Relaxed structures: Ag6InSn

Biaxial strain was applied to Ag6InSn in the (001) plane. Positive strain is tensile. The atoms and the rest of the lattice relaxed, so that the only stress is the imposed one.

Ag6InSn (P4/mmm), relaxed in LDA (VASP):
{"group": "P4/mmm", "cell": {"a": 5.788, "c": 4.145}, "sites": [["Ag", "2f", 0, 0.5, 0], ["Ag", "4k", 0.2481, 0.2481, 0.5], ["In", "1a", 0, 0, 0], ["Sn", "1c", 0.5, 0.5, 0]]}

Ag6InSn (P4/mmm), +1% biaxial strain in the (001) plane, relaxed in LDA (VASP):
{"group": "P4/mmm", "cell": {"a": 5.845, "c": 4.078}, "sites": [["Ag", "2f", 0, 0.5, 0], ["Ag", "4k", 0.2479, 0.2479, 0.5], ["In", "1a", 0, 0, 0], ["Sn", "1c", 0.5, 0.5, 0]]}

Ag6InSn (P4/mmm), +2% biaxial strain in the (001) plane, relaxed in LDA (VASP):
{"group": "P4/mmm", "cell": {"a": 5.902, "c": 4.01}, "sites": [["Ag", "2f", 0, 0.5, 0], ["Ag", "4k", 0.2477, 0.2477, 0.5], ["In", "1a", 0, 0, 0], ["Sn", "1c", 0.5, 0.5, 0]]}

Ag6InSn (P4/mmm), +3% biaxial strain in the (001) plane, relaxed in LDA (VASP):
{"group": "P4/mmm", "cell": {"a": 5.96, "c": 3.947}, "sites": [["Ag", "2f", 0, 0.5, 0], ["Ag", "4k", 0.2475, 0.2475, 0.5], ["In", "1a", 0, 0, 0], ["Sn", "1c", 0.5, 0.5, 0]]}

Ag6InSn (P4/mmm), +3% biaxial strain in the (001) plane, other dimensions held, relaxed in LDA (VASP):
{"group": "P4/mmm", "cell": {"a": 5.96, "c": 4.146}, "sites": [["Ag", "2f", 0, 0.5, 0], ["Ag", "4k", 0.2472, 0.2472, 0.5], ["In", "1a", 0, 0, 0], ["Sn", "1c", 0.5, 0.5, 0]]}
